Relaxed structures: HgZnSe2

In HgZnSe2, every Zn atom was replaced by Be, Mg, Cu or Cd. Each began in the structure of HgZnSe2, and the atoms and the lattice relaxed within its symmetry.

HgMgSe2 (P3m1), relaxed in r2SCAN:
{"group": "P3m1", "cell": {"a": 4.301, "c": 13.952}, "sites": [["Hg", "1b", "1/3", "2/3", 0.4963], ["Hg", "1c", "2/3", "1/3", 0.7563], ["Mg", "1b", "1/3", "2/3", 0.0025], ["Mg", "1c", "2/3", "1/3", 0.2424], ["Se", "1b", "1/3", "2/3", 0.1876], ["Se", "1b", "1/3", "2/3", 0.688], ["Se", "1c", "2/3", "1/3", 0.4283], ["Se", "1c", "2/3", "1/3", 0.9487]]}

HgMgSe2 (P3m1), relaxed in PBEsol:
{"group": "P3m1", "cell": {"a": 4.286, "c": 13.837}, "sites": [["Hg", "1b", "1/3", "2/3", 0.4962], ["Hg", "1c", "2/3", "1/3", 0.7552], ["Mg", "1b", "1/3", "2/3", 0.0016], ["Mg", "1c", "2/3", "1/3", 0.2427], ["Se", "1b", "1/3", "2/3", 0.188], ["Se", "1b", "1/3", "2/3", 0.6883], ["Se", "1c", "2/3", "1/3", 0.4302], ["Se", "1c", "2/3", "1/3", 0.9477]]}

HgCuSe2 (P3m1), relaxed in r2SCAN:
{"group": "P3m1", "cell": {"a": 4.035, "c": 13.788}, "sites": [["Cu", "1b", "1/3", "2/3", 0.0097], ["Cu", "1c", "2/3", "1/3", 0.2327], ["Hg", "1b", "1/3", "2/3", 0.4958], ["Hg", "1c", "2/3", "1/3", 0.7774], ["Se", "1b", "1/3", "2/3", 0.1833], ["Se", "1b", "1/3", "2/3", 0.6834], ["Se", "1c", "2/3", "1/3", 0.4041], ["Se", "1c", "2/3", "1/3", 0.9636]]}

HgCuSe2 (P3m1), relaxed in PBEsol:
{"group": "P3m1", "cell": {"a": 3.999, "c": 13.665}, "sites": [["Cu", "1b", "1/3", "2/3", 0.0094], ["Cu", "1c", "2/3", "1/3", 0.2319], ["Hg", "1b", "1/3", "2/3", 0.4956], ["Hg", "1c", "2/3", "1/3", 0.7779], ["Se", "1b", "1/3", "2/3", 0.1834], ["Se", "1b", "1/3", "2/3", 0.6837], ["Se", "1c", "2/3", "1/3", 0.4035], ["Se", "1c", "2/3", "1/3", 0.9647]]}

HgCuSe2 (P3m1), relaxed in HSE06:
{"group": "P3m1", "cell": {"a": 4.069, "c": 13.695}, "sites": [["Cu", "1b", "1/3", "2/3", 0.0079], ["Cu", "1c", "2/3", "1/3", 0.2327], ["Hg", "1b", "1/3", "2/3", 0.4951], ["Hg", "1c", "2/3", "1/3", 0.7754], ["Se", "1b", "1/3", "2/3", 0.184], ["Se", "1b", "1/3", "2/3", 0.6848], ["Se", "1c", "2/3", "1/3", 0.4072], ["Se", "1c", "2/3", "1/3", 0.9628]]}

HgCdSe2 (P3m1), relaxed in HSE06:
{"group": "P3m1", "cell": {"a": 4.359, "c": 14.225}, "sites": [["Cd", "1b", "1/3", "2/3", 0.0001], ["Cd", "1c", "2/3", "1/3", 0.2487], ["Hg", "1b", "1/3", "2/3", 0.4993], ["Hg", "1c", "2/3", "1/3", 0.7508], ["Se", "1b", "1/3", "2/3", 0.1877], ["Se", "1b", "1/3", "2/3", 0.6877], ["Se", "1c", "2/3", "1/3", 0.4365], ["Se", "1c", "2/3", "1/3", 0.9392]]}

HgCdSe2 (P3m1), held on the lattice of HgZnSe2, relaxed in r2SCAN:
{"group": "P3m1", "cell": {"a": 4.163, "c": 13.871}, "sites": [["Cd", "1b", "1/3", "2/3", 0.0016], ["Cd", "1c", "2/3", "1/3", 0.2494], ["Hg", "1b", "1/3", "2/3", 0.501], ["Hg", "1c", "2/3", "1/3", 0.7532], ["Se", "1b", "1/3", "2/3", 0.1861], ["Se", "1b", "1/3", "2/3", 0.6861], ["Se", "1c", "2/3", "1/3", 0.4338], ["Se", "1c", "2/3", "1/3", 0.9386]]}

HgCdSe2 (P3m1), held on the lattice of HgZnSe2, relaxed in PBEsol:
{"group": "P3m1", "cell": {"a": 4.138, "c": 13.755}, "sites": [["Cd", "1b", "1/3", "2/3", 0.0016], ["Cd", "1c", "2/3", "1/3", 0.2492], ["Hg", "1b", "1/3", "2/3", 0.5006], ["Hg", "1c", "2/3", "1/3", 0.753], ["Se", "1b", "1/3", "2/3", 0.1864], ["Se", "1b", "1/3", "2/3", 0.6862], ["Se", "1c", "2/3", "1/3", 0.434], ["Se", "1c", "2/3", "1/3", 0.9389]]}

HgCdSe2 (P3m1), held on the lattice of HgZnSe2, relaxed in HSE06:
{"group": "P3m1", "cell": {"a": 4.187, "c": 13.836}, "sites": [["Cd", "1b", "1/3", "2/3", 0.001], ["Cd", "1c", "2/3", "1/3", 0.2492], ["Hg", "1b", "1/3", "2/3", 0.5004], ["Hg", "1c", "2/3", "1/3", 0.7521], ["Se", "1b", "1/3", "2/3", 0.1868], ["Se", "1b", "1/3", "2/3", 0.6868], ["Se", "1c", "2/3", "1/3", 0.4351], ["Se", "1c", "2/3", "1/3", 0.9387]]}
